Relaxed structures: GaAl2P2Sb

In GaAl2P2Sb, every P atom was replaced by N or As. Each began in the structure of GaAl2P2Sb, and the atoms and the lattice relaxed within its symmetry.

GaAl2P2Sb (P3m1), relaxed in LDA (VASP):
{"group": "P3m1", "cell": {"a": 3.99, "c": 9.861}, "sites": [["Al", "1b", "1/3", "2/3", 0.3116], ["Al", "1c", "2/3", "1/3", 0.6904], ["Ga", "1a", 0, 0, 0.0009], ["P", "1a", 0, 0, 0.2397], ["P", "1c", "2/3", "1/3", 0.9285], ["Sb", "1b", "1/3", "2/3", 0.5789]]}

GaAl2P2Sb (P3m1), relaxed in r2SCAN (VASP):
{"group": "P3m1", "cell": {"a": 4.024, "c": 9.929}, "sites": [["Al", "1b", "1/3", "2/3", 0.3123], ["Al", "1c", "2/3", "1/3", 0.6895], ["Ga", "1a", 0, 0, 0.0009], ["P", "1a", 0, 0, 0.2404], ["P", "1c", "2/3", "1/3", 0.9271], ["Sb", "1b", "1/3", "2/3", 0.5798]]}

GaAl2As2Sb (P3m1), relaxed in LDA (VASP):
{"group": "P3m1", "cell": {"a": 4.097, "c": 10.078}, "sites": [["Al", "1b", "1/3", "2/3", 0.3182], ["Al", "1c", "2/3", "1/3", 0.6826], ["As", "1a", 0, 0, 0.2431], ["As", "1c", "2/3", "1/3", 0.9249], ["Ga", "1a", 0, 0, 0.0006], ["Sb", "1b", "1/3", "2/3", 0.5806]]}

GaAl2As2Sb (P3m1), held on the lattice of GaAl2P2Sb, relaxed in LDA (VASP):
{"group": "P3m1", "cell": {"a": 3.99, "c": 9.861}, "sites": [["Al", "1b", "1/3", "2/3", 0.3178], ["Al", "1c", "2/3", "1/3", 0.6836], ["As", "1a", 0, 0, 0.2432], ["As", "1c", "2/3", "1/3", 0.9256], ["Ga", "1a", 0, 0, 0.0009], ["Sb", "1b", "1/3", "2/3", 0.579]]}
